Crystal record: ScTaO4 (P1)

This crystal was built from ScTaO4 (P2/c) by rearranging the Sc and Ta atoms into a pattern of space group P1.

HSE06: hybrid DFT (VASP), gave the structure
r2SCAN: meta-GGA DFT (VASP), relaxed for itself

Computing times, on virtual CPUs of a shared Intel Xeon server
Method | k-points | One run
HSE06 (VASP) | 2×2×2 | 16 min on 16 CPUs
r2SCAN (VASP) | 4×4×4 | 3.5 min on 16 CPUs
TASK (VASP) | 4×4×4 | 20 min on 8 CPUs
DD-r2SCANH (VASP) | 2×2×2 | 11 min on 16 CPUs
One run is the wall time to compute the 24-atom cell from scratch, at fixed geometry with those k-points, plus any analysis of its bands, orbitals and charges, which differs between methods. One run of DD-r2SCANH (VASP) leaves out the run for its permittivity. Semilocal runs correct the energies, forces and stresses of HSE06 (VASP) for a coarse k-mesh, and a single run's time leaves them out.

The HSE06 k-mesh is coarse, which can put its gap about 0.1 eV off.

The crystal is triclinic, P1 (No. 1), with a = 7.025 Å, b = 7.031 Å, c = 7.438 Å, α = 115.8°, β = 115.6°, γ = 94.5°. Its sites are O (0.897, 0.986, 0.096), (0.391, 0.486, 0.116), (0.584, 0.519, 0.890), (0.091, 0.011, 0.870), (0.456, 0.868, 0.103), (0.971, 0.376, 0.113), (0.054, 0.615, 0.888), (0.533, 0.105, 0.871), (0.763, 0.347, 0.391), (0.266, 0.836, 0.394), (0.738, 0.144, 0.626), (0.237, 0.656, 0.619), (0.361, 0.305, 0.386), (0.894, 0.798, 0.399), (0.151, 0.218, 0.631), (0.623, 0.721, 0.608); Sc (0.712, 0.462, 0.178), (0.206, 0.955, 0.168), (0.715, 0.454, 0.669), (0.789, 0.048, 0.328); Ta (0.303, 0.562, 0.844), (0.781, 0.030, 0.826), (0.196, 0.963, 0.657), (0.285, 0.530, 0.321).

Method | Band gap (eV) | Formation energy (eV/atom) | Volume per atom (Å³)
HSE06 | 4.87 | −3.333 | 11.73
r2SCAN | 3.76 | −3.468 | 11.79

In HSE06 the gap is indirect; the valence edge is mainly O p; the conduction edge is mainly Ta d.

At 0 K, the machine-learned potential MACE-MPA-0+D3(BJ) finds no imaginary vibration at the zone centre. In HSE06 another ordering, of space group P2/c, lies 45 meV/atom lower.